Relaxed structures: BaAgF6

In BaAgF6, every F atom was replaced by Cl or Br. Each began in the structure of BaAgF6, and the atoms and the lattice relaxed within its symmetry.

BaAgF6 (C2/m), relaxed in OFR2 (VASP):
{"group": "C2/m", "cell": {"a": 6.538, "b": 7.574, "c": 4.803, "beta": 103.38}, "sites": [["Ag", "2a", 0, 0, 0], ["Ba", "2d", 0, 0.5, 0.5], ["F", "4i", 0.1928, 0.5, 0.0576], ["F", "8j", 0.112, 0.1742, 0.2912]]}

BaAgCl6 (C2/m), unstable to distortion according to a learned potential, relaxed in r2SCAN (VASP):
{"group": "C2/m", "cell": {"a": 7.68, "b": 9.585, "c": 6.086, "beta": 111.03}, "sites": [["Ag", "2a", 0, 0, 0], ["Ba", "2d", 0, 0.5, 0.5], ["Cl", "4i", 0.2048, 0.5, 0.0559], ["Cl", "8j", 0.1309, 0.1794, 0.3091]]}

BaAgBr6 (C2/m), unstable to distortion according to a learned potential, relaxed in r2SCAN (VASP):
{"group": "C2/m", "cell": {"a": 8.081, "b": 10.41, "c": 6.559, "beta": 113.53}, "sites": [["Ag", "2a", 0, 0, 0], ["Ba", "2d", 0, 0.5, 0.5], ["Br", "4i", 0.1936, 0.5, 0.0509], ["Br", "8j", 0.1298, 0.1786, 0.3079]]}

BaAgBr6 (C2/m), unstable to distortion according to a learned potential, relaxed in OFR2 (VASP):
{"group": "C2/m", "cell": {"a": 7.96, "b": 10.202, "c": 6.453, "beta": 113.06}, "sites": [["Ag", "2a", 0, 0, 0], ["Ba", "2d", 0, 0.5, 0.5], ["Br", "4i", 0.1921, 0.5, 0.0522], ["Br", "8j", 0.1288, 0.1797, 0.3082]]}
